Relaxed structures: NaRuF6

In NaRuF6, a fraction x of the Ru atoms was replaced by Os. Every composition used one cell of 16 atoms with 2 of these sites, and the atoms and the lattice relaxed.

NaRuF6 (C2), spin-polarized, relaxed in PBEsol (GPAW):
{"group": "C2", "cell": {"a": 5.222, "b": 9.036, "c": 4.98, "beta": 90.05}, "sites": [["F", "4c", 0.1428, 0.1874, 0.718], ["F", "4c", 0.1472, 0.4778, 0.718], ["F", "4c", 0.2097, 0.8348, 0.7172], ["Na", "2a", 0, 0.9998, 0], ["Ru", "2b", 0, 0.3334, 0.5]]}

NaOsF6 (C2), spin-polarized, relaxed in PBEsol (GPAW):
{"group": "C2", "cell": {"a": 5.242, "b": 9.051, "c": 5.022, "beta": 90.12}, "sites": [["F", "4c", 0.1438, 0.1862, 0.719], ["F", "4c", 0.149, 0.4788, 0.7189], ["F", "4c", 0.2087, 0.8351, 0.719], ["Na", "2a", 0, 0.9997, 0], ["Os", "2b", 0, 0.3334, 0.5]]}
